Relaxed structures: TiCu

Hydrostatic pressure was applied to TiCu. The atoms and the lattice relaxed at each pressure.

TiCu (P4/nmm), at 4 GPa, relaxed in PBEsol (VASP):
{"group": "P4/nmm", "origin": 2, "cell": {"a": 3.049, "c": 5.798}, "sites": [["Cu", "2c", 0.25, 0.25, 0.8903], ["Ti", "2c", 0.25, 0.25, 0.3554]]}

TiCu (P4/nmm), at 8 GPa, relaxed in PBEsol (VASP):
{"group": "P4/nmm", "origin": 2, "cell": {"a": 3.024, "c": 5.757}, "sites": [["Cu", "2c", 0.25, 0.25, 0.8902], ["Ti", "2c", 0.25, 0.25, 0.3556]]}

TiCu (P4/nmm), at 16 GPa, relaxed in PBEsol (VASP):
{"group": "P4/nmm", "origin": 2, "cell": {"a": 2.981, "c": 5.686}, "sites": [["Cu", "2c", 0.25, 0.25, 0.89], ["Ti", "2c", 0.25, 0.25, 0.356]]}

TiCu (P4/nmm), at 16 GPa, relaxed in PBE (GPAW):
{"group": "P4/nmm", "origin": 2, "cell": {"a": 3.022, "c": 5.75}, "sites": [["Cu", "2c", 0.25, 0.25, 0.8892], ["Ti", "2c", 0.25, 0.25, 0.3564]]}

TiCu (P4/nmm), at 16 GPa, relaxed in r2SCAN (GPAW):
{"group": "P4/nmm", "origin": 2, "cell": {"a": 3.009, "c": 5.712}, "sites": [["Cu", "2c", 0.25, 0.25, 0.8902], ["Ti", "2c", 0.25, 0.25, 0.3552]]}
